Computed properties of Cu2ZnGeTe3Se (Amm2)

Cu2ZnGeTe3Se was built from Cu2ZnGeTe4 (I-42m) by replacing 25% of the Te by Se in an ordered pattern, then rearranging the Se and Te atoms into a pattern of space group Cm.

How was it computed?
Structure relaxed by r2SCAN in the program VASP. Relaxed separately: PBEsol (VASP) and the machine-learned potential SevenNet-l3i5.

Computing times, on virtual CPUs of a shared Intel Xeon server
Method | k-points | One run
r2SCAN (VASP) | 4×4×3 | 4.8 min on 16 CPUs
PBEsol (VASP) | 4×4×3 | 3.9 min on 8 CPUs
HSE06 (VASP) | 2×2×2 | 4.2 min on 16 CPUs
SevenNet-l3i5 | n/a | under 1 s on 1 CPU
One run is the wall time to compute the 16-atom cell from scratch, at fixed geometry with those k-points, plus any analysis of its bands, orbitals and charges, which differs between methods.

Where are the atoms?
Orthorhombic, Amm2 (No. 38), with a = 8.361 Å, b = 8.400 Å, c = 11.772 Å
Cu 8f (1/4, 0.264, 0.2444)
Zn 2a (0, 0, 0.0024), 2b (1/2, 0, 0.5086)
Ge 2a (0, 0, 0.5065), 2b (1/2, 0, 0.0007)
Se 4c (0.244, 0, 0.6290)
Te 4c (0.252, 0, 0.1358), 4d (0, 0.250, 0.3689), 4e (1/2, 0.252, 0.3684)

Cu has 1 Se at 2.41 and 3 Te at 2.55 to 2.56 Å.

What is known of its stability?
At 0 K, SevenNet-l3i5 finds no imaginary vibration at the zone centre. In r2SCAN another ordering, of space group Cm, lies 8 meV/atom lower.

What does the calculation predict?
Method | Formation energy (eV/atom) | Volume per atom (Å³) | Bulk modulus (GPa)
r2SCAN | −0.266 | 25.84 | n/a
PBEsol | −0.172 | 25.34 | n/a
SevenNet-l3i5 | −0.233 | 26.59 | 51

It has no band gap in r2SCAN.